Relaxed structures: Zr2CN

The amount of B in Zr2CN was varied, by putting it in place of one C atom in cells of 28 and 16 atoms. In each cell the atoms and the lattice relaxed.

Zr2CN (R-3m), relaxed in optB88-vdW (CP2K):
{"group": "R-3m", "cell": {"a": 3.287, "c": 16.125}, "sites": [["C", "3b", 0, 0, 0.5], ["N", "3a", 0, 0, 0], ["Zr", "6c", 0, 0, 0.2491]]}

B substituting for C in Zr2CN (R-3m), 14.3% B, relaxed in PBE (VASP):
{"group": "R-3", "cell": {"a": 8.734, "c": 16.177}, "sites": [["B", "3a", 0, 0, 0], ["C", "18f", 0.0466, 0.2367, 0.6667], ["N", "3b", 0, 0, 0.5], ["N", "18f", 0.049, 0.2389, 0.167], ["Zr", "6c", 0, 0, 0.2509], ["Zr", "18f", 0.0475, 0.2377, 0.4156], ["Zr", "18f", 0.048, 0.2405, 0.9165]]}

B substituting for C in Zr2CN (R-3m), 14.3% B, relaxed in optB88-vdW (CP2K):
{"group": "R-3", "cell": {"a": 8.723, "c": 16.163}, "sites": [["B", "3a", 0, 0, 0], ["C", "18f", 0.0466, 0.2367, 0.6667], ["N", "3b", 0, 0, 0.5], ["N", "18f", 0.049, 0.2389, 0.167], ["Zr", "6c", 0, 0, 0.2509], ["Zr", "18f", 0.0474, 0.2377, 0.4156], ["Zr", "18f", 0.048, 0.2405, 0.9165]]}

B substituting for C in Zr2CN (R-3m), 25% B, relaxed in PBE (VASP):
{"group": "R-3m", "cell": {"a": 6.617, "c": 16.206}, "sites": [["B", "3b", 0, 0, 0.5], ["C", "9d", 0, 0.5, 0.5], ["N", "3a", 0, 0, 0], ["N", "9e", 0, 0.5, 0], ["Zr", "6c", 0, 0, 0.2488], ["Zr", "18h", 0.0021, 0.501, 0.7499]]}

B substituting for C in Zr2CN (R-3m), 25% B, relaxed in optB88-vdW (CP2K):
{"group": "R-3m", "cell": {"a": 6.609, "c": 16.192}, "sites": [["B", "3a", 0, 0, 0], ["C", "9e", 0, 0.5, 0], ["N", "3b", 0, 0, 0.5], ["N", "9d", 0, 0.5, 0.5], ["Zr", "6c", 0, 0, 0.2512], ["Zr", "18h", 0.002, 0.501, 0.2499]]}
